Relaxed structures: CsBiF6

Films of CsBiF6 with (11-20) faces were cut to different thicknesses. Each has the bulk's composition, and bare surfaces. The in-plane lattice was held at the bulk's, and all atoms relaxed.

CsBiF6 (R-3), relaxed in PBEsol (GPAW):
{"group": "R-3", "cell": {"a": 8.025, "c": 8.178}, "sites": [["Bi", "3a", 0, 0, 0], ["Cs", "3b", 0, 0, 0.5], ["F", "18f", 0.059, 0.2248, 0.1465]]}

The (11-20) surface of CsBiF6 (R-3), 4.0 Å film, relaxed in PBEsol (GPAW):
8
Lattice="5.3757 0.0003 0 -1.2287 7.0486 0 0 0 16.1338" pbc="T T F"
F 3.785 2.59 6.58
F 0.82 4.181 6.825
F 3.802 5.287 7.747
Cs 2.688 0 8.067
Bi -0.614 3.524 8.067
F 0.345 1.762 8.387
F 3.327 2.868 9.309
F 0.362 4.459 9.554

The (11-20) surface of CsBiF6 (R-3), 8.0 Å film, relaxed in PBEsol (GPAW):
16
Lattice="5.3757 0.0003 0 -1.2287 7.0486 0 0 0 20.1465" pbc="T T F"
F 3.759 2.657 6.437
F 0.903 4.132 6.788
F 3.915 5.35 7.619
Bi 4.749 3.536 7.934
Cs 1.48 7.045 8.193
F 0.216 1.731 8.302
F 3.233 3.007 9.165
F 0.349 4.333 9.52
F 3.183 6.24 10.627
F 1.528 0.517 10.981
F 4.546 1.793 11.845
Cs 2.053 3.528 11.953
Bi -1.217 7.037 12.212
F -0.383 5.223 12.528
F 2.63 6.442 13.358
F 1.003 0.868 13.71

The (11-20) surface of CsBiF6 (R-3), 12.0 Å film, relaxed in PBEsol (GPAW):
24
Lattice="5.3757 0.0003 0 -1.2287 7.0486 0 0 0 24.1592" pbc="T T F"
F 3.774 2.62 6.458
F 0.911 4.086 6.795
F 3.933 5.331 7.594
Bi 4.756 3.519 7.956
Cs 1.471 7.034 8.08
F 0.216 1.713 8.337
F 3.23 3.01 9.176
F 0.357 4.342 9.523
F 3.156 6.26 10.513
F 1.581 0.466 10.92
F 4.636 1.835 11.703
Bi 0 0 12.08
Cs 2.073 3.524 12.08
F -0.489 5.214 12.456
F 2.566 6.583 13.239
F 0.991 0.789 13.646
F 3.79 2.707 14.636
F 0.917 4.039 14.983
F 3.931 5.336 15.822
Cs 2.676 0.015 16.079
Bi -0.609 3.53 16.204
F 0.214 1.718 16.566
F 3.236 2.963 17.365
F 0.373 4.429 17.701
